Relaxed structures: CdSiN2

Hydrostatic pressure was applied to CdSiN2. The atoms and the lattice relaxed at each pressure.

CdSiN2 (I-42d), relaxed in SCAN+rVV10 (VASP):
{"group": "I-42d", "cell": {"a": 4.789, "c": 8.168}, "sites": [["Cd", "4a", 0, 0, 0], ["N", "8d", 0.1563, 0.75, 0.625], ["Si", "4b", 0, 0, 0.5]]}

CdSiN2 (I-42d), relaxed in r2SCAN+D4 (VASP):
{"group": "I-42d", "cell": {"a": 4.801, "c": 8.135}, "sites": [["Cd", "4a", 0, 0, 0], ["N", "8d", 0.1563, 0.75, 0.625], ["Si", "4b", 0, 0, 0.5]]}

CdSiN2 (I-42d), relaxed in BLYP+D3(BJ) (SIESTA):
{"group": "I-42d", "cell": {"a": 4.84, "c": 8.201}, "sites": [["Cd", "4a", 0, 0, 0], ["N", "8d", 0.158, 0.75, 0.625], ["Si", "4b", 0, 0, 0.5]]}

CdSiN2 (I-42d), at 2 GPa, relaxed in r2SCAN (VASP):
{"group": "I-42d", "cell": {"a": 4.799, "c": 8.127}, "sites": [["Cd", "4a", 0, 0, 0], ["N", "8d", 0.1563, 0.75, 0.625], ["Si", "4b", 0, 0, 0.5]]}

CdSiN2 (I-42d), at 2 GPa, relaxed in PBEsol (VASP):
{"group": "I-42d", "cell": {"a": 4.765, "c": 8.205}, "sites": [["Cd", "4a", 0, 0, 0], ["N", "8d", 0.1601, 0.75, 0.625], ["Si", "4b", 0, 0, 0.5]]}

CdSiN2 (I-42d), at 2 GPa, relaxed in SCAN+rVV10 (VASP):
{"group": "I-42d", "cell": {"a": 4.777, "c": 8.127}, "sites": [["Cd", "4a", 0, 0, 0], ["N", "8d", 0.1568, 0.75, 0.625], ["Si", "4b", 0, 0, 0.5]]}

CdSiN2 (I-42d), at 2 GPa, relaxed in r2SCAN+D4 (VASP):
{"group": "I-42d", "cell": {"a": 4.788, "c": 8.097}, "sites": [["Cd", "4a", 0, 0, 0], ["N", "8d", 0.1568, 0.75, 0.625], ["Si", "4b", 0, 0, 0.5]]}

CdSiN2 (I-42d), at 2 GPa, relaxed in HSE06 (VASP):
{"group": "I-42d", "cell": {"a": 4.781, "c": 8.141}, "sites": [["Cd", "4a", 0, 0, 0], ["N", "8d", 0.1574, 0.75, 0.625], ["Si", "4b", 0, 0, 0.5]]}

CdSiN2 (I-42d), at 2 GPa, relaxed in BLYP+D3(BJ) (SIESTA):
{"group": "I-42d", "cell": {"a": 4.824, "c": 8.164}, "sites": [["Cd", "4a", 0, 0, 0], ["N", "8d", 0.1585, 0.75, 0.625], ["Si", "4b", 0, 0, 0.5]]}

CdSiN2 (I-42d), at 4 GPa, relaxed in r2SCAN (VASP):
{"group": "I-42d", "cell": {"a": 4.786, "c": 8.09}, "sites": [["Cd", "4a", 0, 0, 0], ["N", "8d", 0.1568, 0.75, 0.625], ["Si", "4b", 0, 0, 0.5]]}

CdSiN2 (I-42d), at 4 GPa, relaxed in PBEsol (VASP):
{"group": "I-42d", "cell": {"a": 4.752, "c": 8.168}, "sites": [["Cd", "4a", 0, 0, 0], ["N", "8d", 0.1605, 0.75, 0.625], ["Si", "4b", 0, 0, 0.5]]}

CdSiN2 (I-42d), at 4 GPa, relaxed in SCAN+rVV10 (VASP):
{"group": "I-42d", "cell": {"a": 4.767, "c": 8.083}, "sites": [["Cd", "4a", 0, 0, 0], ["N", "8d", 0.1573, 0.75, 0.625], ["Si", "4b", 0, 0, 0.5]]}

CdSiN2 (I-42d), at 4 GPa, relaxed in r2SCAN+D4 (VASP):
{"group": "I-42d", "cell": {"a": 4.776, "c": 8.06}, "sites": [["Cd", "4a", 0, 0, 0], ["N", "8d", 0.1573, 0.75, 0.625], ["Si", "4b", 0, 0, 0.5]]}

CdSiN2 (I-42d), at 4 GPa, relaxed in HSE06 (VASP):
{"group": "I-42d", "cell": {"a": 4.769, "c": 8.105}, "sites": [["Cd", "4a", 0, 0, 0], ["N", "8d", 0.1579, 0.75, 0.625], ["Si", "4b", 0, 0, 0.5]]}

CdSiN2 (I-42d), at 4 GPa, relaxed in BLYP+D3(BJ) (SIESTA):
{"group": "I-42d", "cell": {"a": 4.809, "c": 8.125}, "sites": [["Cd", "4a", 0, 0, 0], ["N", "8d", 0.159, 0.75, 0.625], ["Si", "4b", 0, 0, 0.5]]}

CdSiN2 (I-42d), at 6 GPa, relaxed in r2SCAN (VASP):
{"group": "I-42d", "cell": {"a": 4.775, "c": 8.053}, "sites": [["Cd", "4a", 0, 0, 0], ["N", "8d", 0.1573, 0.75, 0.625], ["Si", "4b", 0, 0, 0.5]]}

CdSiN2 (I-42d), at 6 GPa, relaxed in PBEsol (VASP):
{"group": "I-42d", "cell": {"a": 4.74, "c": 8.132}, "sites": [["Cd", "4a", 0, 0, 0], ["N", "8d", 0.161, 0.75, 0.625], ["Si", "4b", 0, 0, 0.5]]}

CdSiN2 (I-42d), at 6 GPa, relaxed in SCAN+rVV10 (VASP):
{"group": "I-42d", "cell": {"a": 4.758, "c": 8.041}, "sites": [["Cd", "4a", 0, 0, 0], ["N", "8d", 0.1578, 0.75, 0.625], ["Si", "4b", 0, 0, 0.5]]}

CdSiN2 (I-42d), at 6 GPa, relaxed in r2SCAN+D4 (VASP):
{"group": "I-42d", "cell": {"a": 4.765, "c": 8.023}, "sites": [["Cd", "4a", 0, 0, 0], ["N", "8d", 0.1577, 0.75, 0.625], ["Si", "4b", 0, 0, 0.5]]}

CdSiN2 (I-42d), at 6 GPa, relaxed in HSE06 (VASP):
{"group": "I-42d", "cell": {"a": 4.757, "c": 8.069}, "sites": [["Cd", "4a", 0, 0, 0], ["N", "8d", 0.1583, 0.75, 0.625], ["Si", "4b", 0, 0, 0.5]]}

CdSiN2 (I-42d), at 6 GPa, relaxed in BLYP+D3(BJ) (SIESTA):
{"group": "I-42d", "cell": {"a": 4.794, "c": 8.088}, "sites": [["Cd", "4a", 0, 0, 0], ["N", "8d", 0.1595, 0.75, 0.625], ["Si", "4b", 0, 0, 0.5]]}

CdSiN2 (I-42d), at 8 GPa, relaxed in r2SCAN (VASP):
{"group": "I-42d", "cell": {"a": 4.764, "c": 8.017}, "sites": [["Cd", "4a", 0, 0, 0], ["N", "8d", 0.1577, 0.75, 0.625], ["Si", "4b", 0, 0, 0.5]]}

CdSiN2 (I-42d), at 8 GPa, relaxed in PBEsol (VASP):
{"group": "I-42d", "cell": {"a": 4.728, "c": 8.096}, "sites": [["Cd", "4a", 0, 0, 0], ["N", "8d", 0.1614, 0.75, 0.625], ["Si", "4b", 0, 0, 0.5]]}

CdSiN2 (I-42d), at 8 GPa, relaxed in SCAN+rVV10 (VASP):
{"group": "I-42d", "cell": {"a": 4.748, "c": 8.001}, "sites": [["Cd", "4a", 0, 0, 0], ["N", "8d", 0.1582, 0.75, 0.625], ["Si", "4b", 0, 0, 0.5]]}

CdSiN2 (I-42d), at 8 GPa, relaxed in r2SCAN+D4 (VASP):
{"group": "I-42d", "cell": {"a": 4.754, "c": 7.987}, "sites": [["Cd", "4a", 0, 0, 0], ["N", "8d", 0.1582, 0.75, 0.625], ["Si", "4b", 0, 0, 0.5]]}

CdSiN2 (I-42d), at 8 GPa, relaxed in HSE06 (VASP):
{"group": "I-42d", "cell": {"a": 4.747, "c": 8.034}, "sites": [["Cd", "4a", 0, 0, 0], ["N", "8d", 0.1587, 0.75, 0.625], ["Si", "4b", 0, 0, 0.5]]}

CdSiN2 (I-42d), at 8 GPa, relaxed in BLYP+D3(BJ) (SIESTA):
{"group": "I-42d", "cell": {"a": 4.782, "c": 8.05}, "sites": [["Cd", "4a", 0, 0, 0], ["N", "8d", 0.1599, 0.75, 0.625], ["Si", "4b", 0, 0, 0.5]]}
